Relaxed structures: PbSnTe2

The Sn and Pb atoms of PbSnTe2 were arranged in different patterns on the sites that they share. All patterns used one cell of 16 atoms with 8 of these sites, and the atoms and the lattice relaxed.

PbSnTe2 (Amm2), relaxed in rev-vdW-DF2 (VASP):
{"group": "Amm2", "cell": {"a": 4.644, "b": 4.526, "c": 12.495}, "sites": [["Pb", "2a", 0, 0, 0.3754], ["Sn", "2b", 0.5, 0, 0.6305], ["Te", "2a", 0, 0, 0.1298], ["Te", "2b", 0.5, 0, 0.8643]]}

PbSnTe2 (P1), relaxed in rev-vdW-DF2 (VASP):
16
Lattice="4.6488 -2.2525 6.2537 -4.645 2.27 6.2573 0.0009 -9.043 -0.0128" pbc="T T T"
Pb 0.05 -2.252 1.52
Pb -0.033 -6.775 1.553
Sn 2.387 -9.055 4.548
Te -0.011 -6.818 4.59
Sn 2.313 -4.526 4.575
Te 0.001 -2.213 4.577
Sn -2.277 -0.004 4.553
Pb -2.27 -4.527 4.653
Pb 0.019 -9.022 7.759
Te -2.315 -6.726 7.874
Te 2.281 -6.725 7.874
Sn 0.041 -4.511 7.882
Te -2.33 -2.279 7.891
Te 2.278 -2.28 7.883
Te -0.048 -4.478 10.831
Te -0.05 -0.013 10.837

PbSnTe2 (P-1), C2/m order, relaxed in rev-vdW-DF2 (VASP):
{"group": "P-1", "cell": {"a": 4.521, "b": 8.108, "c": 8.121, "alpha": 69.93, "beta": 73.92, "gamma": 73.9}, "sites": [["Pb", "2i", 0.3724, 0.9993, 0.7542], ["Sn", "2i", 0.3669, 0.509, 0.255], ["Te", "2i", 0.1317, 0.2494, 0.9884], ["Te", "2i", 0.1329, 0.7383, 0.497]]}

PbSnTe2 (P-1), P-1 order, relaxed in rev-vdW-DF2 (VASP):
{"group": "P-1", "cell": {"a": 8.118, "b": 8.124, "c": 9.045, "alpha": 106.34, "beta": 105.99, "gamma": 100.95}, "sites": [["Pb", "2i", 0.0008, 0.7481, 0.6872], ["Pb", "2i", 0.4927, 0.7506, 0.5596], ["Sn", "2i", 0.0084, 0.7427, 0.19], ["Sn", "2i", 0.4968, 0.7589, 0.0634], ["Te", "2i", 0.2426, 0.5073, 0.1802], ["Te", "2i", 0.2436, 0.5055, 0.6937], ["Te", "2i", 0.2543, 0.9951, 0.5621], ["Te", "2i", 0.2592, 0.9927, 0.064]]}
